Relaxed structures: Cr3Pt

In Cr3Pt, one Pt atom in 8 was replaced by Mn or Sn. All runs used one cell of 32 atoms, in which the atoms and the lattice relaxed.

Cr3Pt (Pm-3n), relaxed in r2SCAN+rVV10:
{"group": "Pm-3n", "cell": {"a": 4.624}, "sites": [["Cr", "6d", 0, 0.25, 0.5], ["Pt", "2a", 0, 0, 0]]}

Cr3Pt (Pm-3n), relaxed in HSE06:
{"group": "Pm-3n", "cell": {"a": 4.604}, "sites": [["Cr", "6d", 0, 0.25, 0.5], ["Pt", "2a", 0, 0, 0]]}

Cr3Pt (Pm-3n), relaxed in HISS:
{"group": "Pm-3n", "cell": {"a": 4.587}, "sites": [["Cr", "6d", 0, 0.25, 0.5], ["Pt", "2a", 0, 0, 0]]}

Mn substituting for Pt in Cr3Pt (Pm-3n), 1 in 8, relaxed in r2SCAN:
{"group": "Im-3", "cell": {"a": 9.244}, "sites": [["Cr", "24g", 0, 0.1168, 0.2423], ["Cr", "24g", 0, 0.3794, 0.25], ["Mn", "2a", 0, 0, 0], ["Pt", "6b", 0, 0, 0.5], ["Pt", "8c", 0.25, 0.25, 0.25]]}

Mn substituting for Pt in Cr3Pt (Pm-3n), 1 in 8, relaxed in PBEsol:
{"group": "Im-3", "cell": {"a": 9.199}, "sites": [["Cr", "24g", 0, 0.1181, 0.243], ["Cr", "24g", 0, 0.378, 0.2499], ["Mn", "2a", 0, 0, 0], ["Pt", "6b", 0, 0, 0.5], ["Pt", "8c", 0.25, 0.25, 0.25]]}

Mn substituting for Pt in Cr3Pt (Pm-3n), 1 in 8, relaxed in r2SCAN+rVV10:
{"group": "Im-3", "cell": {"a": 9.217}, "sites": [["Cr", "24g", 0, 0.1173, 0.2426], ["Cr", "24g", 0, 0.3789, 0.25], ["Mn", "2a", 0, 0, 0], ["Pt", "6b", 0, 0, 0.5], ["Pt", "8c", 0.25, 0.25, 0.25]]}

Mn substituting for Pt in Cr3Pt (Pm-3n), 1 in 8, relaxed in HSE06 (doubtful: the cells may differ in a second way, such as a distortion that only some of them made, so their differences needn't come from the stated change):
{"group": "Im-3", "cell": {"a": 9.21}, "sites": [["Cr", "24g", 0, 0.1109, 0.2391], ["Cr", "24g", 0, 0.3853, 0.251], ["Mn", "2a", 0, 0, 0], ["Pt", "6b", 0, 0, 0.5], ["Pt", "8c", 0.25, 0.25, 0.25]]}

Mn substituting for Pt in Cr3Pt (Pm-3n), 1 in 8, relaxed in HISS (doubtful: the cells may differ in a second way, such as a distortion that only some of them made, so their differences needn't come from the stated change):
{"group": "Im-3", "cell": {"a": 9.197}, "sites": [["Cr", "24g", 0, 0.1079, 0.2364], ["Cr", "24g", 0, 0.3879, 0.2495], ["Mn", "2a", 0, 0, 0], ["Pt", "6b", 0, 0, 0.5], ["Pt", "8c", 0.25, 0.25, 0.25]]}

Sn substituting for Pt in Cr3Pt (Pm-3n), 1 in 8, relaxed in r2SCAN:
{"group": "Im-3", "cell": {"a": 9.309}, "sites": [["Cr", "24g", 0, 0.1312, 0.2539], ["Cr", "24g", 0, 0.3714, 0.2505], ["Pt", "6b", 0, 0, 0.5], ["Pt", "8c", 0.25, 0.25, 0.25], ["Sn", "2a", 0, 0, 0]]}

Sn substituting for Pt in Cr3Pt (Pm-3n), 1 in 8, relaxed in PBEsol:
{"group": "Im-3", "cell": {"a": 9.264}, "sites": [["Cr", "24g", 0, 0.1293, 0.2542], ["Cr", "24g", 0, 0.3729, 0.2507], ["Pt", "6b", 0, 0, 0.5], ["Pt", "8c", 0.25, 0.25, 0.25], ["Sn", "2a", 0, 0, 0]]}

Sn substituting for Pt in Cr3Pt (Pm-3n), 1 in 8, relaxed in r2SCAN+rVV10:
{"group": "Im-3", "cell": {"a": 9.283}, "sites": [["Cr", "24g", 0, 0.1306, 0.2538], ["Cr", "24g", 0, 0.3719, 0.2505], ["Pt", "6b", 0, 0, 0.5], ["Pt", "8c", 0.25, 0.25, 0.25], ["Sn", "2a", 0, 0, 0]]}

Sn substituting for Pt in Cr3Pt (Pm-3n), 1 in 8, relaxed in HSE06 (doubtful: the cells may differ in a second way, such as a distortion that only some of them made, so their differences needn't come from the stated change):
{"group": "Im-3", "cell": {"a": 9.277}, "sites": [["Cr", "24g", 0, 0.1387, 0.2542], ["Cr", "24g", 0, 0.3653, 0.2499], ["Pt", "6b", 0, 0, 0.5], ["Pt", "8c", 0.25, 0.25, 0.25], ["Sn", "2a", 0, 0, 0]]}

Sn substituting for Pt in Cr3Pt (Pm-3n), 1 in 8, relaxed in HISS (doubtful: the cells may differ in a second way, such as a distortion that only some of them made, so their differences needn't come from the stated change):
{"group": "Im-3", "cell": {"a": 9.348}, "sites": [["Cr", "24g", 0, 0.1417, 0.2635], ["Cr", "24g", 0, 0.3665, 0.2466], ["Pt", "6b", 0, 0, 0.5], ["Pt", "8c", 0.25, 0.25, 0.25], ["Sn", "2a", 0, 0, 0]]}
